Relaxed structures from a DFT study of Li on Ge's site in GeSi (F-43m)

They can include metastable forms and reference structures, such as a clean host or a free molecule. Learned potentials proposed many of the starting structures, and made any amorphous part.

A periodic cell (Ge26LiSi27, charge -3), relaxed in r2SCAN:
54
Lattice="-8.3202 0 8.3202 0 8.3202 8.3202 -8.3202 8.3202 0" pbc="T T T"
Li -7.08 7.091 1.236
Si -4.205 4.248 4.113
Si -6.963 6.997 4.095
Si -9.76 9.748 4.102
Ge -2.824 2.822 5.493
Ge -5.572 5.63 5.531
Ge -8.368 8.361 5.502
Si -7.004 4.169 6.815
Si -9.743 6.957 6.898
Si -4.137 7.051 6.867
Si -12.532 9.748 6.88
Si -6.961 9.736 6.905
Si -9.753 12.537 6.888
Ge -5.619 2.81 8.262
Ge -8.367 5.528 8.273
Ge -2.835 5.586 8.289
Ge -5.578 8.333 8.303
Ge -11.136 8.361 8.275
Ge -8.367 11.133 8.274
Si -15.439 9.704 9.516
Si -9.831 4.163 9.623
Si -9.733 15.405 9.557
Si -6.981 6.932 9.664
Si -12.543 6.996 9.678
Si -9.733 9.736 9.683
Si -4.199 9.787 9.659
Si -12.502 12.465 9.686
Si -6.983 12.55 9.659
Ge -8.381 2.81 11.011
Ge -2.836 8.342 11.041
Ge -5.579 5.542 11.058
Ge -11.106 5.625 11.065
Ge -8.339 8.333 11.072
Ge -13.884 8.503 11.075
Ge -11.107 11.1 11.115
Ge -5.589 11.152 11.052
Ge -8.457 13.903 11.065
Si -6.976 9.787 12.446
Si -9.78 7.049 12.508
Si -9.654 12.407 12.547
Si -15.278 12.465 12.45
Si -12.493 15.237 12.459
Si -12.369 9.653 12.594
Ge -8.352 5.584 13.802
Ge -5.587 8.341 13.8
Ge -13.853 11.1 13.847
Ge -11.106 13.826 13.853
Ge -8.454 10.857 14.027
Ge -10.778 8.581 14.193
Si -15.394 15.402 15.217
Si -12.424 12.411 15.298
Si -8.696 8.649 16.248
Ge -10.947 10.853 16.492
Ge -13.896 13.903 16.505

A periodic cell (Ge26LiSi27, charge -1), relaxed in r2SCAN:
54
Lattice="-8.3202 0 8.3202 0 8.3202 8.3202 -8.3202 8.3202 0" pbc="T T T"
Li -7.052 7.075 1.266
Si -4.199 4.207 4.122
Si -6.952 6.982 4.107
Si -9.749 9.742 4.103
Ge -2.815 2.802 5.505
Ge -5.56 5.617 5.514
Ge -8.36 8.358 5.501
Si -4.119 7.019 6.846
Si -6.985 4.193 6.876
Si -9.746 6.963 6.894
Si -12.536 9.741 6.891
Si -6.954 9.737 6.893
Si -9.75 12.524 6.887
Ge -5.623 2.791 8.279
Ge -8.35 5.585 8.291
Ge -2.839 5.571 8.283
Ge -5.56 8.329 8.264
Ge -11.139 8.357 8.28
Ge -8.373 11.114 8.267
Si -15.419 9.674 9.541
Si -4.155 9.729 9.615
Si -9.73 15.34 9.576
Si -9.766 4.197 9.661
Si -12.535 6.982 9.687
Si -6.961 6.966 9.676
Si -9.746 9.735 9.686
Si -12.52 12.465 9.68
Si -6.981 12.505 9.658
Ge -8.36 2.792 11.018
Ge -2.807 8.339 11.033
Ge -11.127 5.618 11.08
Ge -5.587 5.55 11.052
Ge -8.374 8.324 11.076
Ge -13.873 8.493 11.088
Ge -11.148 11.087 11.098
Ge -5.584 11.136 11.057
Ge -8.416 13.892 11.067
Si -15.278 12.464 12.44
Si -12.528 15.279 12.43
Si -9.796 7.015 12.518
Si -7.026 9.726 12.482
Si -9.746 12.472 12.475
Si -12.364 9.621 12.593
Ge -8.355 5.571 13.797
Ge -5.605 8.339 13.831
Ge -13.859 11.086 13.812
Ge -11.14 13.898 13.819
Ge -8.459 11.075 13.949
Ge -10.765 8.59 14.185
Si -12.477 12.467 15.214
Si -15.384 15.342 15.227
Si -8.641 8.556 16.325
Ge -11 11.075 16.508
Ge -13.892 13.891 16.542

A periodic cell (Ge26LiSi27, charge +1), relaxed in r2SCAN:
54
Lattice="-8.3202 0 8.3202 0 8.3202 8.3202 -8.3202 8.3202 0" pbc="T T T"
Ge -5.48 5.51 0.046
Ge -0.049 2.721 2.68
Ge -2.805 0.05 2.816
Ge -5.523 2.796 2.793
Ge -8.273 5.504 2.848
Si -4.149 4.206 4.17
Si -6.917 6.978 4.159
Si -9.709 9.728 4.185
Ge -5.508 0.053 5.518
Ge -5.511 5.612 5.547
Ge -8.295 2.802 5.574
Ge -2.767 2.82 5.554
Ge -11.078 5.549 5.566
Ge -8.322 8.332 5.551
Si -6.914 4.224 6.909
Si -9.702 6.952 6.94
Si -4.133 7.004 6.939
Si -12.457 9.73 6.933
Si -6.934 9.718 6.934
Si -9.687 12.494 6.954
Li -0.427 7.648 7.916
Ge -5.643 2.719 8.272
Ge -11.064 2.797 8.343
Ge -8.321 5.565 8.319
Ge -2.796 5.557 8.32
Ge -11.091 8.334 8.32
Ge -5.546 8.346 8.33
Ge -8.312 11.102 8.329
Si -15.555 9.546 9.414
Si -9.731 4.223 9.724
Si -12.483 6.979 9.723
Si -6.942 6.958 9.699
Si -9.707 9.72 9.707
Si -4.16 9.732 9.703
Si -12.549 12.41 9.707
Si -6.924 12.466 9.716
Si -9.856 15.065 9.973
Ge -13.991 8.406 10.971
Ge -5.577 5.54 11.067
Ge -11.094 5.612 11.127
Ge -8.31 8.347 11.095
Ge -11.113 11.09 11.09
Si -12.523 9.681 12.439
Si -15.259 12.41 12.413
Si -9.702 7.002 12.506
Si -6.934 9.735 12.477
Si -9.731 12.436 12.513
Si -12.488 15.191 12.479
Ge -8.321 5.555 13.842
Ge -13.874 11.091 13.848
Ge -11.028 8.443 13.933
Si -15 15.07 15.103
Si -12.449 12.435 15.231
Si -9.553 9.765 15.396

A periodic cell (Ge26LiSi27, charge -2, atomic moments summing to 0.6 μB), relaxed in r2SCAN:
54
Lattice="-8.3202 0 8.3202 0 8.3202 8.3202 -8.3202 8.3202 0" pbc="T T T"
Li -7.063 7.082 1.254
Si -4.203 4.224 4.117
Si -6.955 6.989 4.104
Si -9.752 9.745 4.099
Ge -2.817 2.81 5.5
Ge -5.564 5.62 5.523
Ge -8.362 8.359 5.504
Si -6.993 4.184 6.843
Si -4.129 7.035 6.849
Si -9.744 6.958 6.897
Si -12.537 9.747 6.887
Si -6.951 9.739 6.898
Si -9.751 12.534 6.889
Ge -5.626 2.801 8.273
Ge -8.355 5.554 8.283
Ge -2.841 5.582 8.284
Ge -5.566 8.327 8.282
Ge -11.136 8.36 8.278
Ge -8.37 11.121 8.271
Si -15.426 9.686 9.533
Si -9.8 4.185 9.642
Si -4.174 9.758 9.633
Si -9.731 15.37 9.566
Si -12.536 6.989 9.685
Si -6.97 6.951 9.67
Si -9.741 9.737 9.692
Si -12.508 12.463 9.681
Si -6.979 12.525 9.66
Ge -8.37 2.803 11.01
Ge -2.821 8.339 11.034
Ge -5.581 5.544 11.054
Ge -11.116 5.618 11.074
Ge -8.356 8.326 11.078
Ge -13.876 8.495 11.084
Ge -11.133 11.093 11.114
Ge -5.585 11.135 11.055
Ge -8.433 13.899 11.066
Si -15.28 12.465 12.445
Si -12.511 15.261 12.444
Si -9.794 7.034 12.511
Si -7.003 9.757 12.468
Si -9.699 12.446 12.506
Si -12.366 9.628 12.596
Ge -8.357 5.58 13.795
Ge -5.599 8.339 13.818
Ge -13.851 11.093 13.823
Ge -11.125 13.862 13.834
Ge -8.461 10.978 13.989
Ge -10.778 8.571 14.183
Si -15.391 15.368 15.221
Si -12.459 12.449 15.253
Si -8.663 8.593 16.29
Ge -10.98 10.985 16.496
Ge -13.895 13.9 16.527

A periodic cell (Ge26LiSi27, atomic moments summing to 0.4 μB), relaxed in r2SCAN:
54
Lattice="-8.3202 0 8.3202 0 8.3202 8.3202 -8.3202 8.3202 0" pbc="T T T"
Ge -2.804 0.041 2.783
Ge -5.552 2.793 2.766
Ge -8.316 5.511 2.823
Si -4.17 4.195 4.144
Si -6.937 6.971 4.138
Si -9.711 9.726 4.155
Ge -5.542 0.037 5.52
Ge -2.792 2.797 5.529
Ge -5.551 5.585 5.529
Ge -8.335 8.331 5.537
Ge -8.329 2.738 5.599
Ge -11.086 5.535 5.56
Si -6.931 4.182 6.911
Si -9.711 6.945 6.932
Si -4.16 6.973 6.916
Si -12.486 9.723 6.927
Si -6.944 9.721 6.92
Si -9.716 12.483 6.923
Ge -11.044 2.74 8.307
Ge -5.609 2.744 8.309
Ge -13.834 5.529 8.322
Ge -8.331 5.546 8.312
Ge -2.834 5.522 8.295
Ge -11.106 8.331 8.309
Ge -5.563 8.332 8.311
Ge -8.334 11.103 8.31
Li -8.356 16.232 8.37
Si -15.424 9.627 9.541
Si -9.731 4.18 9.712
Si -6.951 6.944 9.691
Si -12.508 6.974 9.708
Si -9.721 9.718 9.7
Si -4.174 9.723 9.686
Si -12.535 12.423 9.704
Si -6.945 12.483 9.694
Si -9.907 15.047 9.898
Ge -8.327 2.753 11.037
Ge -13.939 8.41 11.027
Ge -5.574 5.542 11.069
Ge -11.109 5.593 11.088
Ge -8.331 8.33 11.083
Ge -11.114 11.088 11.103
Si -15.262 12.434 12.437
Si -9.726 6.972 12.487
Si -12.484 9.665 12.479
Si -6.949 9.723 12.465
Si -9.711 12.419 12.526
Si -12.49 15.205 12.478
Ge -8.34 5.533 13.818
Ge -13.861 11.092 13.848
Ge -11.033 8.406 13.933
Si -15.116 15.106 15.101
Si -12.447 12.427 15.254
Si -9.528 9.61 15.424

A periodic cell (Ge26LiSi27, charge +1), relaxed in r2SCAN:
54
Lattice="-8.3202 0 8.3202 0 8.3202 8.3202 -8.3202 8.3202 0" pbc="T T T"
Ge -5.464 5.509 0.049
Ge -5.501 2.783 2.797
Ge -8.25 5.505 2.848
Ge -11.093 8.361 2.825
Si -4.124 4.188 4.173
Si -6.889 6.968 4.171
Si -9.67 9.715 4.196
Ge -13.804 8.365 5.533
Ge -8.271 2.751 5.608
Ge -11.043 5.535 5.585
Ge -5.5 5.58 5.553
Ge -8.289 8.32 5.567
Ge -11.067 11.114 5.559
Si -6.889 4.192 6.93
Si -4.117 6.978 6.933
Si -6.899 9.707 6.946
Si -9.668 6.941 6.958
Si -12.432 9.716 6.956
Si -9.665 12.468 6.956
Ge -5.578 2.737 8.308
Ge -8.289 5.545 8.334
Ge -2.774 5.538 8.302
Ge -11.057 8.323 8.336
Ge -5.517 8.322 8.335
Ge -8.284 11.088 8.335
Li -8.392 16.089 8.266
Ge -11.013 2.745 8.351
Si -15.404 9.619 9.546
Si -9.692 4.189 9.732
Si -6.908 6.939 9.709
Si -12.455 6.968 9.731
Si -9.672 9.709 9.722
Si -4.138 9.711 9.712
Si -12.491 12.42 9.729
Si -6.901 12.458 9.721
Si -9.892 15.014 9.983
Ge -13.912 8.393 11.031
Ge -8.316 2.737 11.05
Ge -11.066 5.583 11.119
Ge -8.282 8.322 11.101
Ge -11.066 11.084 11.112
Ge -13.857 13.854 11.084
Si -15.216 12.418 12.448
Si -9.683 6.975 12.501
Si -12.458 9.677 12.48
Si -6.909 9.716 12.481
Si -9.684 12.42 12.542
Si -12.452 15.185 12.499
Ge -8.314 5.532 13.844
Ge -10.998 8.405 13.94
Ge -13.832 11.082 13.871
Si -14.982 15.031 15.059
Si -12.404 12.416 15.258
Si -9.517 9.664 15.413

A periodic cell (Ge26LiSi27, atomic moments summing to 0.4 μB), relaxed in r2SCAN:
54
Lattice="-8.3202 0 8.3202 0 8.3202 8.3202 -8.3202 8.3202 0" pbc="T T T"
Ge -5.508 5.523 0.024
Ge -2.769 0.052 2.784
Ge -5.527 2.778 2.789
Ge -8.281 5.499 2.84
Si -6.905 6.971 4.149
Si -4.153 4.196 4.166
Si -9.693 9.743 4.168
Ge -5.535 0.032 5.534
Ge -8.317 8.33 5.538
Ge -8.321 2.795 5.574
Ge -2.775 2.798 5.554
Ge -11.09 5.548 5.555
Ge -5.521 5.596 5.555
Si -6.918 4.197 6.921
Si -9.706 6.951 6.931
Si -4.122 6.993 6.929
Si -12.484 9.726 6.939
Si -6.925 9.717 6.921
Si -9.694 12.487 6.946
Li -0.338 7.837 8.023
Ge -5.637 2.717 8.307
Ge -11.067 2.804 8.306
Ge -2.793 5.544 8.325
Ge -8.323 5.561 8.319
Ge -11.102 8.327 8.319
Ge -5.539 8.339 8.32
Ge -8.314 11.091 8.323
Si -15.489 9.562 9.498
Si -9.72 4.195 9.723
Si -12.502 6.972 9.723
Si -6.936 6.954 9.7
Si -9.711 9.709 9.707
Si -4.147 9.737 9.686
Si -12.545 12.414 9.701
Si -6.925 12.463 9.712
Si -9.835 15.062 9.938
Ge -8.315 2.731 11.008
Ge -13.958 8.404 10.998
Ge -5.565 5.538 11.072
Ge -11.095 5.598 11.108
Ge -8.317 8.332 11.1
Ge -11.115 11.08 11.092
Si -15.275 12.43 12.424
Si -9.716 6.987 12.51
Si -12.515 9.667 12.45
Si -6.945 9.732 12.488
Si -9.725 12.438 12.509
Si -12.485 15.228 12.469
Ge -8.32 5.528 13.824
Ge -13.862 11.097 13.837
Ge -11.04 8.436 13.912
Si -15.093 15.092 15.127
Si -12.471 12.46 15.253
Si -9.605 9.757 15.35

A periodic cell (Ge63LiSi64, charge -3), relaxed in r2SCAN:
128
Lattice="-11.0936 0 11.0936 0 11.0936 11.0936 -11.0936 11.0936 0" pbc="T T T"
Li -9.834 9.831 1.256
Ge -8.324 5.565 2.769
Si -9.711 9.725 4.141
Si -12.491 12.481 4.132
Si -4.162 4.173 4.152
Si -6.929 6.946 4.162
Ge -2.775 2.771 5.538
Ge -8.32 8.339 5.541
Ge -11.106 11.102 5.538
Ge -5.537 5.556 5.554
Si -6.937 4.173 6.929
Si -9.697 6.936 6.927
Si -4.155 6.959 6.936
Si -12.475 9.698 6.934
Si -6.915 9.713 6.935
Si -15.257 12.478 6.927
Si -9.701 12.474 6.934
Si -12.48 15.256 6.928
Ge -5.549 2.772 8.316
Ge -8.327 5.542 8.336
Ge -2.773 5.551 8.319
Ge -11.092 8.306 8.328
Ge -5.521 8.347 8.348
Ge -13.867 11.089 8.318
Ge -8.306 11.094 8.329
Ge -11.094 13.863 8.318
Ge -8.309 16.62 8.311
Si -9.764 4.106 9.62
Si -12.477 6.903 9.709
Si -6.924 6.939 9.697
Si -15.25 9.699 9.711
Si -9.696 9.699 9.708
Si -4.095 9.782 9.656
Si -18.049 12.481 9.694
Si -12.475 12.474 9.711
Si -6.905 12.477 9.718
Si -15.256 15.257 9.707
Si -9.702 15.25 9.711
Si -12.484 18.053 9.701
Ge -8.369 2.769 11.065
Ge -11.103 5.482 11.084
Ge -13.858 8.306 11.095
Ge -8.319 8.298 11.103
Ge -2.79 8.344 11.087
Ge -16.645 11.102 11.081
Ge -11.085 11.082 11.101
Ge -5.514 11.081 11.106
Ge -13.867 13.863 11.093
Ge -8.311 13.86 11.098
Ge -16.65 16.632 11.102
Ge -11.104 16.645 11.082
Si -20.946 12.44 12.329
Si -12.569 4.101 12.415
Si -4.137 12.544 12.445
Si -12.466 20.92 12.36
Si -15.259 6.935 12.488
Si -9.722 6.895 12.464
Si -18.043 9.725 12.475
Si -12.477 9.698 12.49
Si -6.923 9.699 12.475
Si -15.249 12.473 12.488
Si -9.697 12.475 12.49
Si -18.044 15.22 12.469
Si -12.474 15.25 12.485
Si -6.931 15.266 12.485
Si -15.242 18.022 12.479
Si -9.718 18.047 12.469
Ge -11.119 2.769 13.812
Ge -2.794 11.099 13.834
Ge -13.849 5.54 13.855
Ge -16.644 8.338 13.866
Ge -11.082 8.298 13.868
Ge -13.854 11.093 13.883
Ge -8.312 11.071 13.876
Ge -19.42 11.201 13.859
Ge -16.629 13.868 13.877
Ge -11.087 13.86 13.878
Ge -5.547 13.86 13.866
Ge -19.413 16.619 13.865
Ge -13.872 16.622 13.879
Ge -16.64 19.394 13.873
Ge -11.183 19.422 13.861
Si -20.812 15.222 15.232
Si -15.243 20.793 15.246
Si -12.491 6.938 15.259
Si -15.251 9.713 15.272
Si -9.712 9.7 15.265
Si -17.986 12.481 15.293
Si -12.467 12.478 15.284
Si -6.932 12.485 15.253
Si -15.22 15.216 15.291
Si -9.7 15.266 15.257
Si -18.018 17.998 15.261
Si -12.486 17.999 15.282
Ge -19.406 13.868 16.646
Ge -8.318 13.859 16.64
Ge -22.179 16.633 16.629
Ge -19.406 19.394 16.639
Ge -16.642 22.171 16.635
Ge -13.836 8.347 16.664
Ge -16.58 11.12 16.7
Ge -11.079 11.083 16.676
Ge -13.84 13.842 16.714
Ge -16.625 16.612 16.654
Ge -11.102 16.61 16.674
Ge -13.875 19.396 16.653
Si -20.801 18.022 18.036
Si -18.029 20.791 18.035
Si -12.531 9.783 18.093
Si -9.736 12.544 18.052
Si -17.99 15.215 18.055
Si -12.381 15.158 18.121
Si -15.223 17.979 18.055
Si -15.124 12.391 18.159
Ge -11.098 8.344 19.395
Ge -8.345 11.097 19.391
Ge -16.57 13.842 19.439
Ge -13.843 16.56 19.436
Ge -16.623 19.395 19.405
Ge -11.239 13.6 19.624
Ge -13.555 11.3 19.728
Si -17.999 17.999 20.79
Si -20.913 20.918 20.81
Si -15.164 15.161 20.896
Si -11.419 11.377 21.852
Ge -13.663 13.597 22.031
Ge -19.416 19.421 22.098
Ge -16.608 16.612 22.177

A periodic cell (Ge63LiSi64, charge -1), relaxed in r2SCAN:
128
Lattice="-11.0936 0 11.0936 0 11.0936 11.0936 -11.0936 11.0936 0" pbc="T T T"
Li -9.784 9.791 1.314
Ge -5.495 2.769 2.73
Ge -8.31 5.539 2.781
Si -12.477 12.486 4.141
Si -4.153 4.157 4.153
Si -6.929 6.933 4.165
Si -9.698 9.71 4.161
Ge -5.548 5.536 5.549
Ge -13.876 8.34 5.54
Ge -11.094 11.102 5.539
Ge -13.863 13.86 5.545
Ge -11.092 5.54 5.563
Ge -8.307 8.33 5.554
Ge -2.762 8.324 5.568
Si -6.945 4.155 6.942
Si -9.704 6.939 6.935
Si -4.163 6.928 6.931
Si -12.475 9.712 6.931
Si -6.91 9.711 6.94
Si -15.255 12.481 6.934
Si -9.698 12.477 6.934
Si -12.478 15.252 6.932
Ge -8.326 5.547 8.326
Ge -13.881 5.574 8.307
Ge -16.651 8.343 8.312
Ge -11.09 8.328 8.326
Ge -5.518 8.331 8.332
Ge -13.866 11.094 8.322
Ge -8.305 11.096 8.325
Ge -16.645 13.859 8.326
Ge -11.092 13.862 8.319
Ge -13.867 16.635 8.321
Ge -8.317 16.627 8.31
Si -4.084 9.761 9.631
Si -9.749 4.15 9.703
Si -12.477 6.936 9.71
Si -6.929 6.939 9.705
Si -15.258 9.713 9.713
Si -9.694 9.711 9.711
Si -18.049 12.484 9.71
Si -12.476 12.479 9.711
Si -6.905 12.486 9.703
Si -9.702 15.249 9.709
Si -15.257 15.252 9.709
Si -12.483 18.037 9.703
Ge -13.652 2.747 10.914
Ge -8.363 2.756 11.095
Ge -16.617 5.535 11.093
Ge -5.556 5.54 11.097
Ge -11.074 5.572 11.115
Ge -13.862 8.328 11.098
Ge -8.297 8.332 11.102
Ge -2.784 8.338 11.079
Ge -16.65 11.102 11.093
Ge -11.087 11.091 11.1
Ge -5.495 11.089 11.062
Ge -13.87 13.862 11.094
Ge -8.309 13.86 11.091
Ge -11.102 16.637 11.085
Si -20.91 12.416 12.379
Si -4.041 12.497 12.361
Si -12.442 20.852 12.396
Si -12.483 4.165 12.457
Si -15.253 6.939 12.483
Si -9.691 6.957 12.493
Si -18.03 9.71 12.488
Si -12.476 9.711 12.493
Si -6.902 9.728 12.474
Si -15.255 12.477 12.488
Si -9.7 12.484 12.485
Si -18.046 15.235 12.476
Si -12.478 15.248 12.483
Si -6.919 15.249 12.475
Si -15.25 18.028 12.475
Si -9.706 18.012 12.482
Ge -11.091 2.763 13.833
Ge -2.749 11.097 13.827
Ge -13.864 5.554 13.869
Ge -16.636 8.33 13.877
Ge -11.084 8.331 13.886
Ge -13.864 11.096 13.88
Ge -8.311 11.095 13.871
Ge -19.396 11.179 13.886
Ge -16.64 13.87 13.871
Ge -11.096 13.859 13.876
Ge -19.412 16.636 13.869
Ge -13.878 16.628 13.866
Ge -16.637 19.412 13.865
Ge -11.152 19.387 13.887
Si -20.801 15.238 15.241
Si -15.25 20.819 15.23
Si -12.481 6.939 15.258
Si -15.248 9.709 15.273
Si -9.709 9.726 15.277
Si -17.983 12.485 15.298
Si -12.483 12.486 15.279
Si -6.934 12.485 15.254
Si -15.247 15.239 15.273
Si -9.711 15.25 15.264
Si -18.025 18.025 15.255
Si -12.506 18.001 15.281
Ge -5.551 11.097 16.639
Ge -19.406 13.87 16.645
Ge -22.184 16.634 16.634
Ge -16.639 16.639 16.642
Ge -19.416 19.412 16.643
Ge -16.591 11.114 16.688
Ge -11.124 11.081 16.683
Ge -13.882 13.847 16.681
Ge -8.367 13.862 16.689
Si -18.001 15.236 18.038
Si -20.804 18.027 18.033
Si -15.265 18.05 18.019
Si -18.056 20.821 18.033
Si -12.556 9.748 18.088
Si -15.142 12.387 18.132
Si -9.834 12.494 18.139
Si -12.486 15.245 18.057
Ge -11.108 8.338 19.401
Ge -8.368 11.1 19.44
Ge -16.589 13.844 19.402
Ge -11.3 13.841 19.6
Ge -13.57 11.298 19.683
Si -15.205 15.232 20.801
Si -17.999 18.001 20.777
Si -20.898 20.862 20.84
Si -11.328 11.261 21.976
Ge -19.401 19.39 22.127

A periodic cell (Ge63LiSi64, charge +1), relaxed in r2SCAN:
128
Lattice="-11.0936 0 11.0936 0 11.0936 11.0936 -11.0936 11.0936 0" pbc="T T T"
Ge -8.26 8.249 0.028
Ge -0.028 2.693 2.685
Ge -2.8 0.018 2.804
Ge -2.776 5.554 2.785
Ge -11.067 8.245 2.84
Ge -5.543 8.312 2.784
Si -4.16 4.155 4.16
Si -6.93 6.922 4.164
Si -9.694 9.696 4.165
Si -12.483 12.476 4.172
Ge -5.548 0.003 5.548
Ge -0.011 5.511 5.518
Ge -11.099 11.073 5.542
Ge -5.569 11.094 5.525
Ge -8.339 13.836 5.513
Ge -2.776 2.775 5.552
Ge -5.542 5.539 5.551
Ge -8.31 8.312 5.552
Ge -2.764 8.329 5.569
Si -6.934 4.156 6.934
Si -9.707 6.927 6.932
Si -4.156 6.932 6.938
Si -12.482 9.693 6.936
Si -6.923 9.7 6.934
Si -15.252 12.473 6.936
Si -9.713 12.462 6.926
Si -12.482 15.248 6.938
Ge -8.293 0.021 8.294
Ge -11.106 2.8 8.307
Ge -5.544 2.775 8.319
Ge -8.309 5.555 8.318
Ge -11.094 8.309 8.32
Ge -5.522 8.33 8.33
Ge -13.87 11.081 8.319
Ge -8.32 11.082 8.314
Ge -5.546 13.849 8.31
Ge -11.096 13.851 8.313
Ge -13.863 16.641 8.324
Ge -8.321 16.607 8.311
Si -9.707 4.168 9.687
Si -12.486 6.925 9.702
Si -6.925 6.939 9.704
Si -15.253 9.694 9.706
Si -9.708 9.701 9.704
Si -4.13 9.728 9.712
Si -18.017 12.476 9.707
Si -12.483 12.47 9.705
Si -6.933 12.466 9.7
Si -15.251 15.248 9.706
Si -9.71 15.229 9.705
Si -12.467 18.018 9.72
Li -0.419 10.543 10.682
Ge -8.414 2.691 11.065
Ge -13.877 2.796 11.082
Ge -11.101 5.539 11.087
Ge -5.576 5.512 11.083
Ge -13.868 8.309 11.094
Ge -8.325 8.311 11.09
Ge -16.647 11.073 11.091
Ge -11.095 11.086 11.092
Ge -5.548 11.084 11.094
Ge -13.875 13.851 11.091
Ge -8.316 13.851 11.091
Ge -11.093 16.617 11.095
Ge -5.536 16.617 11.099
Ge -13.857 19.417 11.113
Si -21.028 12.294 12.26
Si -12.5 4.166 12.48
Si -15.256 6.927 12.482
Si -9.716 6.923 12.472
Si -18.026 9.697 12.494
Si -12.485 9.701 12.479
Si -6.941 9.699 12.474
Si -15.263 12.463 12.475
Si -9.709 12.472 12.479
Si -4.16 12.478 12.462
Si -18.084 15.189 12.46
Si -12.483 15.229 12.478
Si -6.93 15.235 12.479
Si -15.278 17.983 12.498
Si -9.703 17.983 12.486
Si -12.552 20.663 12.699
Ge -8.344 5.512 13.845
Ge -19.518 11.098 13.765
Ge -16.676 13.836 13.848
Ge -11.098 8.311 13.862
Ge -5.564 8.304 13.861
Ge -13.875 11.083 13.868
Ge -8.322 11.084 13.865
Ge -11.096 13.852 13.871
Ge -5.541 13.855 13.867
Ge -13.877 16.607 13.868
Ge -8.309 16.615 13.878
Si -9.714 9.7 15.246
Si -18.083 12.436 15.2
Si -20.822 15.189 15.2
Si -15.283 15.213 15.246
Si -18.044 17.985 15.238
Si -12.483 6.938 15.262
Si -15.254 9.7 15.264
Si -12.488 12.468 15.254
Si -6.936 12.471 15.251
Si -9.709 15.236 15.257
Si -12.502 17.966 15.287
Si -15.275 20.763 15.265
Ge -8.328 8.305 16.623
Ge -11.095 11.085 16.639
Ge -13.879 13.85 16.64
Ge -8.319 13.857 16.645
Ge -16.651 16.621 16.632
Ge -13.869 19.398 16.645
Ge -11.09 16.617 16.652
Si -15.258 12.453 18.022
Si -9.724 12.48 18.025
Si -18.035 15.212 18.001
Si -12.494 15.245 18.015
Si -20.784 17.982 18.001
Si -15.261 18.001 18.022
Si -18.019 20.762 18.007
Si -12.477 9.728 18.054
Ge -13.871 16.629 19.411
Ge -22.171 19.414 19.419
Ge -16.638 19.4 19.414
Ge -13.809 11.157 19.471
Si -20.586 20.659 20.718
Si -15.263 15.243 20.788
Si -17.997 17.967 20.78
Si -12.389 12.562 20.884
